Relaxed structures: Ba2OTe

Hydrostatic pressure was applied to Ba2OTe. The atoms and the lattice relaxed at each pressure.

Ba2OTe (P3m1), at 1.5 GPa, relaxed in PBE (VASP):
{"group": "P3m1", "cell": {"a": 4.57, "c": 8.417}, "sites": [["Ba", "1b", "1/3", "2/3", 0.07], ["Ba", "1c", "2/3", "1/3", 0.4613], ["O", "1b", "1/3", "2/3", 0.3725], ["Te", "1c", "2/3", "1/3", 0.8511]]}

Ba2OTe (P3m1), at 3 GPa, relaxed in PBE (VASP):
{"group": "P3m1", "cell": {"a": 4.465, "c": 8.401}, "sites": [["Ba", "1b", "1/3", "2/3", 0.0716], ["Ba", "1c", "2/3", "1/3", 0.4624], ["O", "1b", "1/3", "2/3", 0.3733], ["Te", "1c", "2/3", "1/3", 0.8477]]}

Ba2OTe (P3m1), at 4.5 GPa, relaxed in PBE (VASP):
{"group": "P3m1", "cell": {"a": 4.379, "c": 8.386}, "sites": [["Ba", "1b", "1/3", "2/3", 0.0728], ["Ba", "1c", "2/3", "1/3", 0.4635], ["O", "1b", "1/3", "2/3", 0.3736], ["Te", "1c", "2/3", "1/3", 0.8451]]}
